Relaxed structures: Ni2B

Superlattices of Ni2B and Ni2C were built with (0001) interfaces. Each has n planes of B and then n of C, and n was varied. Each stands free: its atoms and lattice relaxed, so the two kinds of layer share one in-plane lattice. The two pure crystals are given unstrained, in the same structure.

Ni4BC (P-6m2), 1 + 1 superlattice, relaxed in PBEsol:
{"group": "P-6m2", "cell": {"a": 2.619, "c": 9.094}, "sites": [["B", "1d", "1/3", "2/3", 0.5], ["C", "1e", "2/3", "1/3", 0], ["Ni", "2h", "1/3", "2/3", 0.1296], ["Ni", "2i", "2/3", "1/3", 0.3573]]}

Ni4BC (P-3m1), 2 + 2 superlattice, relaxed in PBEsol:
{"group": "P-3m1", "cell": {"a": 2.62, "c": 18.178}, "sites": [["B", "2d", "1/3", "2/3", 0.6279], ["C", "2d", "1/3", "2/3", 0.1222], ["Ni", "2d", "1/3", "2/3", 0.3006], ["Ni", "2d", "1/3", "2/3", 0.4437], ["Ni", "2d", "1/3", "2/3", 0.8133], ["Ni", "2d", "1/3", "2/3", 0.9428]]}

Ni2C (P63/mmc), relaxed in r2SCAN:
{"group": "P6_3/mmc", "cell": {"a": 2.673, "c": 8.787}, "sites": [["C", "2c", "1/3", "2/3", 0.25], ["Ni", "4f", "1/3", "2/3", 0.618]]}

Ni2C (P63/mmc), relaxed in PBEsol:
{"group": "P6_3/mmc", "cell": {"a": 2.654, "c": 8.788}, "sites": [["C", "2c", "1/3", "2/3", 0.25], ["Ni", "4f", "1/3", "2/3", 0.6177]]}
